NiAuCu2Sn4 (P3m1)

NiAuCu2Sn4 was modelled from CoAuCu2Sn4 (P3m1; itself made from SnCu by substitution) by replacing Co by Ni.

Structure relaxed by PBE in the program VASP. Relaxed separately: the machine-learned potential SevenNet-l3i5 and SCAN (VASP).

Computing times, on virtual CPUs of a shared server
Method | k-points | One run
PBE (VASP) | 10×10×4 | 2.7 min on 2 CPUs
SCAN (VASP) | 10×10×4 | 3.8 min on 6 CPUs
SevenNet-l3i5 | n/a | under 1 s on 1 CPU
One run is the wall time to compute the 8-atom cell from scratch, at fixed geometry with those k-points, plus any analysis of its bands, orbitals and charges, which differs between methods.

The density of states is a broadened average over interpolated bands, and can be 20% or more from the value at the Fermi level itself. The properties listed below are for a state with no moment on Ni.

The crystal is trigonal (P3m1). Its primitive cell in POSCAR format:
NiAuCu2Sn4
1.0
2.0873 3.6153 0
2.0873 -3.6153 0
0 0 -10.5012
Ni Cu Sn Au
1 2 4 1
Direct
0 0 0.0083
0 0 0.247
0 0 0.4904
0.3333 0.6667 0.12
0.6667 0.3333 0.3701
0.3333 0.6667 0.6087
0.6667 0.3333 0.9027
0 0 0.7527

Property | Method and value
Formation energy (eV/atom) | PBE gives −0.130, SevenNet-l3i5 gives −0.121
Volume per atom (Å³) | PBE gives 19.81, SevenNet-l3i5 gives 19.74, SCAN gives 18.61
Bulk modulus (GPa) | SevenNet-l3i5 gives 82
Density of states at E_F (states/eV per atom) | PBE gives 0.34, SCAN gives 0.28
Shear modulus (GPa) | SevenNet-l3i5 gives 20
Debye temperature from elasticity (K) | SevenNet-l3i5 gives 185
Highest phonon at Γ (cm⁻¹) | SevenNet-l3i5 gives 202

It has no band gap in PBE. Local-orbital PBE in the program SIESTA disagrees on the Debye temperature from elasticity, giving 242 K.

At 0 K, local-orbital PBE in the program SIESTA finds no imaginary vibration at the zone centre.